Computed properties of ScInGaAl3P6 (P3)

This crystal was built from In2GaAl3N6 (P31m; itself made from InN by substitution) by replacing N by P, then replacing 50% of the In by Sc in an ordered pattern.

Structure relaxed by r2SCAN in our DFT code. Relaxed separately: the hybrid HSE06 (our DFT code) and PBEsol (our DFT code).

Computing times, on virtual CPUs of a shared Intel Xeon server
Method | k-points | One run
r2SCAN (our DFT code) | 4×4×4 | 53 s on 1 CPU
PBEsol (our DFT code) | 4×4×4 | 39 s on 1 CPU
r2SCAN+D3(BJ)-ATM (our DFT code) | 4×4×4 | 49 s on 1 CPU
r2SCAN-L (VASP) | 4×4×4 | not given
r2SCANh (our DFT code) | 3×3×3 | 90 s on 2 CPUs
HSE06 (our DFT code) | 3×3×3 | 2.1 min on 1 CPU
One run is the wall time to compute the 12-atom cell from scratch, at fixed geometry with those k-points, plus any analysis of its bands, orbitals and charges, which differs between methods. Semilocal runs correct the energies, forces and stresses of r2SCANh (our DFT code) and HSE06 (our DFT code) for a coarse k-mesh, and a single run's time leaves them out.

The formation energy's elemental references include orthorhombic P. The HSE06 k-mesh is coarse, which can put its gap about 0.05 eV off.

Property | r2SCAN | HSE06 | PBEsol
Band gap (eV) | 2.03 | 2.51 | 1.65
Formation energy (eV/atom) | −0.675 | −0.660 | −0.506
Volume per atom (Å³) | 22.24 | 22.24 | 22.01
Mean static permittivity | 11.0 | n/a | 12.2
Bulk modulus (GPa) | n/a | 81 | 78
Harmonic-mean electron mass (m_e) | 0.551 | 0.480 | 0.532

In r2SCAN the gap is indirect; the valence edge is mainly P p.

At 0 K, r2SCAN finds no imaginary vibration at the zone centre.

The crystal is trigonal (P3). Its primitive cell in fractional coordinates:
a, b, c = 6.876, 6.876, 6.517 Å; α, β, γ = 90°, 90°, 120°
P 0.6667 0.3333 0.103
P 0.3133 0.9987 0.6342
P 0.3333 0.6667 0.1026
P 0.0013 0.3145 0.6342
P 0 0 0.1293
P 0.6855 0.6867 0.6342
Al 0.3275 0.9993 0.9977
Al 0.0007 0.3282 0.9977
Al 0.6718 0.6725 0.9977
Ga 0 0 0.4962
Sc 0.6667 0.3333 0.4988
In 0.3333 0.6667 0.4946

Sc has 4 P at 2.53 to 2.58 Å; Al has 4 P at 2.37 to 2.41 Å; In has 4 P at 2.52 to 2.55 Å.